Relaxed structures: Ba2NiBiO6

In Ba2NiBiO6, one Ni atom in 4 was replaced by Mn or Ge. All runs used one cell of 40 atoms, in which the atoms and the lattice relaxed.

Ba2NiBiO6 (Fm-3m), relaxed in r2SCAN:
{"group": "Fm-3m", "cell": {"a": 8.167}, "sites": [["Ba", "8c", 0.25, 0.25, 0.25], ["Bi", "4a", 0, 0, 0], ["Ni", "4b", 0, 0, 0.5], ["O", "24e", 0, 0, 0.2622]]}

Ba2NiBiO6 (Fm-3m), relaxed in PBEsol:
{"group": "Fm-3m", "cell": {"a": 8.134}, "sites": [["Ba", "8c", 0.25, 0.25, 0.25], ["Bi", "4a", 0, 0, 0], ["Ni", "4b", 0, 0, 0.5], ["O", "24e", 0, 0, 0.2636]]}

Mn substituting for Ni in Ba2NiBiO6 (Fm-3m), 1 in 4, spin-polarized, relaxed in r2SCAN:
{"group": "Pm-3m", "cell": {"a": 8.181}, "sites": [["Ba", "8g", 0.2488, 0.2488, 0.2488], ["Bi", "1a", 0, 0, 0], ["Bi", "3c", 0, 0.5, 0.5], ["Mn", "1b", 0.5, 0.5, 0.5], ["Ni", "3d", 0, 0, 0.5], ["O", "6e", 0, 0, 0.263], ["O", "6f", 0.2642, 0.5, 0.5], ["O", "12h", 0, 0.239, 0.5]]}

Mn substituting for Ni in Ba2NiBiO6 (Fm-3m), 1 in 4, spin-polarized, relaxed in PBEsol:
{"group": "Pm-3m", "cell": {"a": 8.145}, "sites": [["Ba", "8g", 0.2486, 0.2486, 0.2486], ["Bi", "1a", 0, 0, 0], ["Bi", "3c", 0, 0.5, 0.5], ["Mn", "1b", 0.5, 0.5, 0.5], ["Ni", "3d", 0, 0, 0.5], ["O", "6e", 0, 0, 0.2642], ["O", "6f", 0.2662, 0.5, 0.5], ["O", "12h", 0, 0.2376, 0.5]]}

Ge substituting for Ni in Ba2NiBiO6 (Fm-3m), 1 in 4, relaxed in r2SCAN:
{"group": "Pm-3m", "cell": {"a": 8.189}, "sites": [["Ba", "8g", 0.2486, 0.2486, 0.2486], ["Bi", "1a", 0, 0, 0], ["Bi", "3c", 0, 0.5, 0.5], ["Ge", "1b", 0.5, 0.5, 0.5], ["Ni", "3d", 0, 0, 0.5], ["O", "6e", 0, 0, 0.2632], ["O", "6f", 0.2662, 0.5, 0.5], ["O", "12h", 0, 0.2395, 0.5]]}

Ge substituting for Ni in Ba2NiBiO6 (Fm-3m), 1 in 4, relaxed in PBEsol:
{"group": "Pm-3m", "cell": {"a": 8.157}, "sites": [["Ba", "8g", 0.2482, 0.2482, 0.2482], ["Bi", "1a", 0, 0, 0], ["Bi", "3c", 0, 0.5, 0.5], ["Ge", "1b", 0.5, 0.5, 0.5], ["Ni", "3d", 0, 0, 0.5], ["O", "6e", 0, 0, 0.2645], ["O", "6f", 0.2659, 0.5, 0.5], ["O", "12h", 0, 0.2379, 0.5]]}
